Relaxed structures: InHBr

In InHBr, every Br atom was replaced by Cl or I. Each began in the structure of InHBr, and the atoms and the lattice relaxed within its symmetry.

InHBr (Immm), relaxed in LDA (GPAW):
{"group": "Immm", "cell": {"a": 4.174, "b": 4.645, "c": 14.092}, "sites": [["Br", "4i", 0, 0, 0.1625], ["H", "4e", 0.0935, 0.5, 0.5], ["In", "4i", 0, 0, 0.3719]]}

InHBr (Immm), relaxed in r2SCAN (our DFT code) (doubtful: it relaxed to a cell whose proportions differ from the given one's by over 8%):
{"group": "Immm", "cell": {"a": 4.449, "b": 4.751, "c": 17.719}, "sites": [["Br", "4i", 0, 0, 0.1811], ["H", "4e", 0.0836, 0.5, 0.5], ["In", "4i", 0, 0, 0.3481]]}

InHBr (Immm), relaxed in WC (SIESTA):
{"group": "Immm", "cell": {"a": 4.368, "b": 4.679, "c": 15.486}, "sites": [["Br", "4i", 0, 0, 0.1677], ["H", "4e", 0.091, 0.5, 0.5], ["In", "4i", 0, 0, 0.3616]]}

InHCl (Immm), relaxed in PBEsol (our DFT code):
{"group": "Immm", "cell": {"a": 4.252, "b": 4.326, "c": 19.61}, "sites": [["Cl", "4i", 0, 0, 0.1939], ["H", "4e", 0.0893, 0.5, 0.5], ["In", "4i", 0, 0, 0.337]]}

InHCl (Immm), relaxed in r2SCAN (our DFT code) (doubtful: it relaxed to a cell whose proportions differ from the given one's by over 8%):
{"group": "Immm", "cell": {"a": 4.316, "b": 4.359, "c": 21.486}, "sites": [["Cl", "4i", 0, 0, 0.2015], ["H", "4e", 0.0859, 0.5, 0.5], ["In", "4i", 0, 0, 0.3313]]}

InHCl (Immm), relaxed in WC (SIESTA):
{"group": "Immm", "cell": {"a": 4.23, "b": 4.371, "c": 19.555}, "sites": [["Cl", "4i", 0, 0, 0.192], ["H", "4e", 0.0932, 0.5, 0.5], ["In", "4i", 0, 0, 0.3374]]}

InHI (Immm), relaxed in LDA (GPAW):
{"group": "Immm", "cell": {"a": 4.624, "b": 4.714, "c": 14.307}, "sites": [["H", "4e", 0.0848, 0.5, 0.5], ["I", "4i", 0, 0, 0.1558], ["In", "4i", 0, 0, 0.3762]]}

InHI (Immm), relaxed in r2SCAN (our DFT code) (doubtful: it relaxed to a cell whose proportions differ from the given one's by over 8%):
{"group": "Immm", "cell": {"a": 4.853, "b": 4.955, "c": 16.893}, "sites": [["H", "4e", 0.0768, 0.5, 0.5], ["I", "4i", 0, 0, 0.1672], ["In", "4i", 0, 0, 0.3557]]}

InHI (Immm), relaxed in WC (SIESTA):
{"group": "Immm", "cell": {"a": 4.73, "b": 4.814, "c": 14.997}, "sites": [["H", "4e", 0.0846, 0.5, 0.5], ["I", "4i", 0, 0, 0.1588], ["In", "4i", 0, 0, 0.3727]]}

InHCl (Immm), held on the lattice of InHBr, relaxed in PBEsol (our DFT code) (doubtful):
{"group": "Immm", "cell": {"a": 4.332, "b": 4.705, "c": 15.34}, "sites": [["Cl", "4i", 0, 0, 0.1722], ["H", "4e", 0.0882, 0.5, 0.5], ["In", "4i", 0, 0, 0.3526]]}

InHCl (Immm), held on the lattice of InHBr, relaxed in LDA (GPAW):
{"group": "Immm", "cell": {"a": 4.175, "b": 4.644, "c": 14.092}, "sites": [["Cl", "4i", 0, 0, 0.1663], ["H", "4e", 0.0932, 0.5, 0.5], ["In", "4i", 0, 0, 0.3621]]}

InHCl (Immm), held on the lattice of InHBr, relaxed in r2SCAN (our DFT code) (doubtful: it relaxed to a cell whose proportions differ from the given one's by over 8%):
{"group": "Immm", "cell": {"a": 4.446, "b": 4.755, "c": 17.654}, "sites": [["Cl", "4i", 0, 0, 0.1864], ["H", "4e", 0.0835, 0.5, 0.5], ["In", "4i", 0, 0, 0.3413]]}

InHCl (Immm), held on the lattice of InHBr, relaxed in WC (SIESTA):
{"group": "Immm", "cell": {"a": 4.353, "b": 4.69, "c": 15.285}, "sites": [["Cl", "4i", 0, 0, 0.1695], ["H", "4e", 0.0911, 0.5, 0.5], ["In", "4i", 0, 0, 0.3534]]}
